Relaxed structures: GeSi2N4

In GeSi2N4, every Ge atom was replaced by Ti, Zr or Hf. Each began in the structure of GeSi2N4, and the atoms and the lattice relaxed within its symmetry.

GeSi2N4 (R3m), relaxed in PBEsol (GPAW):
{"group": "R3m", "cell": {"a": 5.596, "c": 13.78}, "sites": [["Ge", "3a", 0, 0, 0.2489], ["Ge", "3a", 0, 0, 0.6251], ["N", "3a", 0, 0, 0.3856], ["N", "3a", 0, 0, 0.8687], ["N", "9b", 0.014, 0.507, 0.3809], ["N", "9b", 0.1793, 0.3586, 0.2008], ["Si", "3a", 0, 0, 0.0014], ["Si", "9b", 0.0004, 0.5002, 0.125]]}

TiSi2N4 (R3m), relaxed in PBEsol (GPAW):
{"group": "R3m", "cell": {"a": 5.642, "c": 14.028}, "sites": [["N", "3a", 0, 0, 0.3898], ["N", "3a", 0, 0, 0.8658], ["N", "9b", 0.008, 0.504, 0.3806], ["N", "9b", 0.1776, 0.3551, 0.1992], ["Si", "3a", 0, 0, 0.0022], ["Si", "9b", 0.0037, 0.5018, 0.1252], ["Ti", "3a", 0, 0, 0.2503], ["Ti", "3a", 0, 0, 0.6266]]}

ZrSi2N4 (R3m), relaxed in PBEsol (GPAW) (doubtful):
{"group": "R3m", "cell": {"a": 5.744, "c": 15.15}, "sites": [["N", "3a", 0, 0, 0.1495], ["N", "3a", 0, 0, 0.6045], ["N", "9b", 0.0229, 0.5114, 0.14], ["N", "9b", 0.1682, 0.3364, 0.9514], ["Si", "3a", 0, 0, 0.9783], ["Si", "9b", 0.1694, 0.3387, 0.2076], ["Zr", "3a", 0, 0, 0.3755], ["Zr", "3a", 0, 0, 0.7454]]}

HfSi2N4 (R3m), relaxed in PBEsol (GPAW):
{"group": "R3m", "cell": {"a": 5.757, "c": 14.88}, "sites": [["Hf", "3a", 0, 0, 0.3735], ["Hf", "3a", 0, 0, 0.7469], ["N", "3a", 0, 0, 0.144], ["N", "3a", 0, 0, 0.6059], ["N", "9b", 0.0249, 0.5124, 0.1394], ["N", "9b", 0.1674, 0.3348, 0.9514], ["Si", "3a", 0, 0, 0.9859], ["Si", "9b", 0.1703, 0.3405, 0.2071]]}

HfSi2N4 (R3m), held on the lattice of GeSi2N4, relaxed in PBEsol (GPAW):
{"group": "R3m", "cell": {"a": 5.596, "c": 13.78}, "sites": [["Hf", "3a", 0, 0, 0.2482], ["Hf", "3a", 0, 0, 0.6293], ["N", "3a", 0, 0, 0.3907], ["N", "3a", 0, 0, 0.8679], ["N", "9b", 0.1683, 0.3365, 0.7181], ["N", "9b", 0.1815, 0.3629, 0.1934], ["Si", "3a", 0, 0, 0.0033], ["Si", "9b", 0.007, 0.5035, 0.1253]]}
